Relaxed structures: InTaSe4

In InTaSe4, every In atom was replaced by Al, Y or Tl. Each began in the structure of InTaSe4, and the atoms and the lattice relaxed within its symmetry.

InTaSe4 (P-6m2), unstable to distortion according to a learned potential, relaxed in r2SCAN+D3(BJ) (VASP):
{"group": "P-6m2", "cell": {"a": 3.538, "c": 13.231}, "sites": [["In", "1a", 0, 0, 0], ["Se", "2g", 0, 0, 0.3763], ["Se", "2h", "1/3", "2/3", 0.1363], ["Ta", "1d", "1/3", "2/3", 0.5]]}

InTaSe4 (P-6m2), unstable to distortion according to a learned potential, relaxed in rev-vdW-DF2 (VASP):
{"group": "P-6m2", "cell": {"a": 3.542, "c": 13.134}, "sites": [["In", "1a", 0, 0, 0], ["Se", "2g", 0, 0, 0.374], ["Se", "2h", "1/3", "2/3", 0.1397], ["Ta", "1d", "1/3", "2/3", 0.5]]}

AlTaSe4 (P-6m2), unstable to distortion according to a learned potential, relaxed in r2SCAN+D3(BJ) (VASP):
{"group": "P-6m2", "cell": {"a": 3.459, "c": 12.816}, "sites": [["Al", "1a", 0, 0, 0], ["Se", "2g", 0, 0, 0.3705], ["Se", "2h", "1/3", "2/3", 0.1241], ["Ta", "1d", "1/3", "2/3", 0.5]]}

AlTaSe4 (P-6m2), unstable to distortion according to a learned potential, relaxed in rev-vdW-DF2 (VASP):
{"group": "P-6m2", "cell": {"a": 3.447, "c": 12.89}, "sites": [["Al", "1a", 0, 0, 0], ["Se", "2g", 0, 0, 0.3692], ["Se", "2h", "1/3", "2/3", 0.1279], ["Ta", "1d", "1/3", "2/3", 0.5]]}

YTaSe4 (P-6m2), relaxed in r2SCAN+D3(BJ) (VASP):
{"group": "P-6m2", "cell": {"a": 3.586, "c": 13.381}, "sites": [["Se", "2g", 0, 0, 0.3786], ["Se", "2h", "1/3", "2/3", 0.1427], ["Ta", "1d", "1/3", "2/3", 0.5], ["Y", "1a", 0, 0, 0]]}

YTaSe4 (P-6m2), relaxed in rev-vdW-DF2 (VASP):
{"group": "P-6m2", "cell": {"a": 3.577, "c": 13.338}, "sites": [["Se", "2g", 0, 0, 0.3766], ["Se", "2h", "1/3", "2/3", 0.1446], ["Ta", "1d", "1/3", "2/3", 0.5], ["Y", "1a", 0, 0, 0]]}

TlTaSe4 (P-6m2), unstable to distortion according to a learned potential, relaxed in rev-vdW-DF2 (VASP):
{"group": "P-6m2", "cell": {"a": 3.562, "c": 13.015}, "sites": [["Se", "2g", 0, 0, 0.3737], ["Se", "2h", "1/3", "2/3", 0.1494], ["Ta", "1d", "1/3", "2/3", 0.5], ["Tl", "1a", 0, 0, 0]]}

YTaSe4 (P-6m2), held on the lattice of InTaSe4, relaxed in r2SCAN+D3(BJ) (VASP):
{"group": "P-6m2", "cell": {"a": 3.538, "c": 13.23}, "sites": [["Se", "2g", 0, 0, 0.3764], ["Se", "2h", "1/3", "2/3", 0.1452], ["Ta", "1d", "1/3", "2/3", 0.5], ["Y", "1a", 0, 0, 0]]}

YTaSe4 (P-6m2), held on the lattice of InTaSe4, relaxed in rev-vdW-DF2 (VASP):
{"group": "P-6m2", "cell": {"a": 3.542, "c": 13.134}, "sites": [["Se", "2g", 0, 0, 0.3742], ["Se", "2h", "1/3", "2/3", 0.1472], ["Ta", "1d", "1/3", "2/3", 0.5], ["Y", "1a", 0, 0, 0]]}
